Relaxed structures: SrSiO3

In SrSiO3, one Sr atom in 8 was replaced by Ce or Er. All runs used one cell of 40 atoms, in which the atoms and the lattice relaxed.

SrSiO3 (Pm-3m), relaxed in TM (VASP):
{"group": "Pm-3m", "cell": {"a": 3.668}, "sites": [["O", "3c", 0, 0.5, 0.5], ["Si", "1b", 0.5, 0.5, 0.5], ["Sr", "1a", 0, 0, 0]]}

SrSiO3 (Pm-3m), relaxed in MS0 (VASP):
{"group": "Pm-3m", "cell": {"a": 3.671}, "sites": [["O", "3c", 0, 0.5, 0.5], ["Si", "1b", 0.5, 0.5, 0.5], ["Sr", "1a", 0, 0, 0]]}

Ce substituting for Sr in SrSiO3 (Pm-3m), 1 in 8, spin-polarized, relaxed in PBEsol (our DFT code):
{"group": "Pm-3m", "cell": {"a": 7.359}, "sites": [["Ce", "1a", 0, 0, 0], ["O", "12i", 0, 0.2477, 0.2477], ["O", "12j", 0.2497, 0.2497, 0.5], ["Si", "8g", 0.2514, 0.2514, 0.2514], ["Sr", "1b", 0.5, 0.5, 0.5], ["Sr", "3c", 0, 0.5, 0.5], ["Sr", "3d", 0, 0, 0.5]]}

Ce substituting for Sr in SrSiO3 (Pm-3m), 1 in 8, spin-polarized, relaxed in r2SCAN (VASP):
{"group": "Pm-3m", "cell": {"a": 7.38}, "sites": [["Ce", "1a", 0, 0, 0], ["O", "12i", 0, 0.2482, 0.2482], ["O", "12j", 0.2499, 0.2499, 0.5], ["Si", "8g", 0.2517, 0.2517, 0.2517], ["Sr", "1b", 0.5, 0.5, 0.5], ["Sr", "3c", 0, 0.5, 0.5], ["Sr", "3d", 0, 0, 0.5]]}

Ce substituting for Sr in SrSiO3 (Pm-3m), 1 in 8, spin-polarized, relaxed in HSE06 (our DFT code):
{"group": "Pm-3m", "cell": {"a": 7.364}, "sites": [["Ce", "1a", 0, 0, 0], ["O", "12i", 0, 0.2473, 0.2473], ["O", "12j", 0.2499, 0.2499, 0.5], ["Si", "8g", 0.2519, 0.2519, 0.2519], ["Sr", "1b", 0.5, 0.5, 0.5], ["Sr", "3c", 0, 0.5, 0.5], ["Sr", "3d", 0, 0, 0.5]]}

Er substituting for Sr in SrSiO3 (Pm-3m), 1 in 8, spin-polarized, relaxed in PBEsol (our DFT code):
{"group": "Pm-3m", "cell": {"a": 7.312}, "sites": [["Er", "1a", 0, 0, 0], ["O", "12i", 0, 0.2467, 0.2467], ["O", "12j", 0.2493, 0.2493, 0.5], ["Si", "8g", 0.2496, 0.2496, 0.2496], ["Sr", "1b", 0.5, 0.5, 0.5], ["Sr", "3c", 0, 0.5, 0.5], ["Sr", "3d", 0, 0, 0.5]]}

Er substituting for Sr in SrSiO3 (Pm-3m), 1 in 8, spin-polarized, relaxed in r2SCAN (VASP):
{"group": "Pm-3m", "cell": {"a": 7.339}, "sites": [["Er", "1a", 0, 0, 0], ["O", "12i", 0, 0.246, 0.246], ["O", "12j", 0.2491, 0.2491, 0.5], ["Si", "8g", 0.2496, 0.2496, 0.2496], ["Sr", "1b", 0.5, 0.5, 0.5], ["Sr", "3c", 0, 0.5, 0.5], ["Sr", "3d", 0, 0, 0.5]]}
